Orthorhombic Ca3YNP2 from first principles

Ca3YNP2 was derived from Ca3LaNP2 (Immm) by replacing La by Y.

Method
The geometry is from r2SCAN (VASP, 520 eV cutoff) under symmetry constraints. Single-point runs followed with the hybrid HSE06 (VASP). Values from PBEsol (VASP) and the machine-learned potential MACE-MPA-0+D3(BJ) follow a separate relaxation.

Computing times, on virtual CPUs of a shared Intel Xeon server
Method | k-points | One run
r2SCAN (VASP) | 6×6×6 | 4.5 min on 1 CPU
PBEsol (VASP) | 6×6×6 | 2.1 min on 1 CPU
r2SCAN+rVV10 (VASP) | 6×6×6 | 6.2 min on 1 CPU
TASK (VASP) | 6×6×6 | 7 min on 1 CPU
HSEsol (VASP) | 3×3×3 | 1.8 min on 8 CPUs
HSE06 (VASP) | 3×3×3 | 98 s on 8 CPUs
MACE-MPA-0+D3(BJ) | n/a | under 1 s on 1 CPU
One run is the wall time to compute the 7-atom cell from scratch, at fixed geometry with those k-points, plus any analysis of its bands, orbitals and charges, which differs between methods.

The formation energy's elemental references include orthorhombic P.

Structure
The crystal is orthorhombic (Immm). Its primitive cell in fractional coordinates:
a, b, c = 4.564, 4.596, 8.108 Å; α, β, γ = 106.46°, 106.35°, 90°
N 0.5 0 0
P 0.1341 0.6341 0.2682
P 0.8659 0.3659 0.7318
Ca 0 0 0
Ca 0.3285 0.8285 0.6569
Ca 0.6715 0.1715 0.3431
Y 0.5 0.5 0

Properties
Property | r2SCAN | HSE06 | PBEsol | MACE-MPA-0+D3(BJ)
Band gap (eV) | 0.92 | 1.38 | 0.46 | n/a
Formation energy (eV/atom) | −1.450 | n/a | −1.292 | −1.291
Volume per atom (Å³) | 22.28 | n/a | 21.67 | 21.55
Bulk modulus (GPa) | n/a | n/a | n/a | 70
Harmonic-mean electron mass (m_e) | 0.294 | n/a | 0.240 | n/a
Harmonic-mean hole mass (m_e) | 0.31 | n/a | 0.25 | n/a

In r2SCAN the gap is indirect; the valence edge is mainly N p and P p; the conduction edge is mainly Ca d and Y d.

Stability
At 0 K, MACE-MPA-0+D3(BJ) finds it unstable, with imaginary vibration in a supercell of 56 atoms (down to 52i cm⁻¹).